Relaxed structures: Na9Ga4

Biaxial strain was applied to Na9Ga4 in the (001) plane. Positive strain is tensile. The atoms and the rest of the lattice relaxed, so that the only stress is the imposed one.

Na9Ga4 (Cmcm), -1.5% biaxial strain in the (001) plane, relaxed in r2SCAN:
{"group": "Cmcm", "cell": {"a": 5.26, "b": 9.115, "c": 27.301}, "sites": [["Ga", "8f", 0, 0.1677, 0.7062], ["Ga", "8f", 0, 0.4998, 0.0453], ["Na", "4c", 0, 0.1656, 0.25], ["Na", "8f", 0, 0.1657, 0.1347], ["Na", "8f", 0, 0.1665, 0.0177], ["Na", "8f", 0, 0.1673, 0.5949], ["Na", "8f", 0, 0.499, 0.1846]]}

Na9Ga4 (Cmcm), -1.5% biaxial strain in the (001) plane, relaxed in PBEsol:
{"group": "Cmcm", "cell": {"a": 5.25, "b": 9.098, "c": 27.37}, "sites": [["Ga", "8f", 0, 0.1678, 0.7057], ["Ga", "8f", 0, 0.4998, 0.046], ["Na", "4c", 0, 0.1655, 0.25], ["Na", "8f", 0, 0.1657, 0.1351], ["Na", "8f", 0, 0.1665, 0.0184], ["Na", "8f", 0, 0.1674, 0.5947], ["Na", "8f", 0, 0.4989, 0.1843]]}

Na9Ga4 (Cmcm), -3% biaxial strain in the (001) plane, relaxed in r2SCAN:
{"group": "Cmcm", "cell": {"a": 5.18, "b": 8.976, "c": 27.463}, "sites": [["Ga", "8f", 0, 0.1676, 0.7063], ["Ga", "8f", 0, 0.4998, 0.0452], ["Na", "4c", 0, 0.1657, 0.25], ["Na", "8f", 0, 0.1658, 0.1346], ["Na", "8f", 0, 0.1666, 0.0175], ["Na", "8f", 0, 0.1672, 0.5949], ["Na", "8f", 0, 0.4991, 0.185]]}

Na9Ga4 (Cmcm), -3% biaxial strain in the (001) plane, relaxed in PBEsol:
{"group": "Cmcm", "cell": {"a": 5.17, "b": 8.959, "c": 27.54}, "sites": [["Ga", "8f", 0, 0.1678, 0.7059], ["Ga", "8f", 0, 0.4998, 0.0459], ["Na", "4c", 0, 0.1655, 0.25], ["Na", "8f", 0, 0.1657, 0.1351], ["Na", "8f", 0, 0.1665, 0.0183], ["Na", "8f", 0, 0.1673, 0.5947], ["Na", "8f", 0, 0.499, 0.1847]]}

Na9Ga4 (Cmcm), -4.5% biaxial strain in the (001) plane, relaxed in r2SCAN:
{"group": "Cmcm", "cell": {"a": 5.1, "b": 8.837, "c": 27.709}, "sites": [["Ga", "8f", 0, 0.1675, 0.7066], ["Ga", "8f", 0, 0.4998, 0.0451], ["Na", "4c", 0, 0.1658, 0.25], ["Na", "8f", 0, 0.166, 0.1345], ["Na", "8f", 0, 0.1666, 0.0173], ["Na", "8f", 0, 0.1671, 0.5949], ["Na", "8f", 0, 0.4992, 0.1854]]}

Na9Ga4 (Cmcm), -4.5% biaxial strain in the (001) plane, relaxed in PBEsol:
{"group": "Cmcm", "cell": {"a": 5.09, "b": 8.82, "c": 27.783}, "sites": [["Ga", "8f", 0, 0.1676, 0.7062], ["Ga", "8f", 0, 0.4998, 0.0457], ["Na", "4c", 0, 0.1657, 0.25], ["Na", "8f", 0, 0.1659, 0.135], ["Na", "8f", 0, 0.1666, 0.0181], ["Na", "8f", 0, 0.1672, 0.5947], ["Na", "8f", 0, 0.4991, 0.1851]]}

Na9Ga4 (Cmcm), -4.5% biaxial strain in the (001) plane, other dimensions held, relaxed in r2SCAN:
{"group": "Cmcm", "cell": {"a": 5.1, "b": 8.837, "c": 27.198}, "sites": [["Ga", "8f", 0, 0.1675, 0.7061], ["Ga", "8f", 0, 0.4998, 0.0457], ["Na", "4c", 0, 0.1658, 0.25], ["Na", "8f", 0, 0.1659, 0.134], ["Na", "8f", 0, 0.1666, 0.0171], ["Na", "8f", 0, 0.1672, 0.5947], ["Na", "8f", 0, 0.4992, 0.1845]]}

Na9Ga4 (Cmcm), -4.5% biaxial strain in the (001) plane, other dimensions held, relaxed in PBEsol:
{"group": "Cmcm", "cell": {"a": 5.09, "b": 8.82, "c": 27.273}, "sites": [["Ga", "8f", 0, 0.1678, 0.7056], ["Ga", "8f", 0, 0.4998, 0.0464], ["Na", "4c", 0, 0.1655, 0.25], ["Na", "8f", 0, 0.1658, 0.1346], ["Na", "8f", 0, 0.1665, 0.018], ["Na", "8f", 0, 0.1673, 0.5946], ["Na", "8f", 0, 0.499, 0.1842]]}
